Computed properties of KCuO (P4/mmm)

This crystal was derived from LiCuO (Cmme; itself made from Cu2O by substitution) by replacing Li by K.

How was it computed?
PBE: plane-wave DFT (VASP), gave the structure
HSE06: hybrid DFT (PySCF), at the PBE geometry
MACE-MPA-0: machine-learned potential, relaxed for itself
r2SCAN: meta-GGA DFT (Quantum ESPRESSO), at the PBE geometry

Computing times, on virtual CPUs of a shared server
Method | k-points | One run
PBE (VASP) | 6×6×6 | not given
r2SCAN (Quantum ESPRESSO) | 6×6×6 | 6.3 min on 8 CPUs
HSE06 (PySCF) | 3×3×3 | not given
MACE-MPA-0 | n/a | under 1 s on 1 CPU
One run is the wall time to compute the 6-atom cell from scratch, at fixed geometry with those k-points, plus any analysis of its bands, orbitals and charges, which differs between methods.

An atom moved by 1.1 Å as the cell relaxed, so its bonds may not be those that it was built with. The cell's proportions changed by 45% as it relaxed. A machine-learned potential finds that this structure, once disturbed, distorts and gains at least 9 meV per atom.

Where are the atoms?
{"space_group": "P4/mmm (No. 123)", "abc_angstrom": [4.057, 4.057, 3.615], "angles": [90, 90, 90], "sites": [["K", "1a", 0, 0, 0], ["O", "1c", 0.5, 0.5, 0], ["Cu", "1d", 0.5, 0.5, 0.5]]}

K has 4 O at 2.87 Å.

What does the calculation predict?
Property | Method and value
Band gap (eV) | PBE gives 0.46, HSE06 gives 2.19, r2SCAN gives 0.66
Formation energy (eV/atom) | PBE gives −0.889, MACE-MPA-0 gives −0.956
Volume per atom (Å³) | PBE gives 19.83, MACE-MPA-0 gives 20.57
Bulk modulus (GPa) | PBE gives 43, MACE-MPA-0 gives 32
Harmonic-mean electron mass (m_e) | PBE gives 0.536
Shear modulus (GPa) | PBE gives 24, MACE-MPA-0 gives 19
Debye temperature from elasticity (K) | PBE gives 327, MACE-MPA-0 gives 293

In PBE the valence edge is mainly Cu d and O p; the conduction edge is mainly Cu d.

What is known of its stability?
At 0 K, PBE finds it unstable, with imaginary vibration at the zone centre (down to 37i cm⁻¹).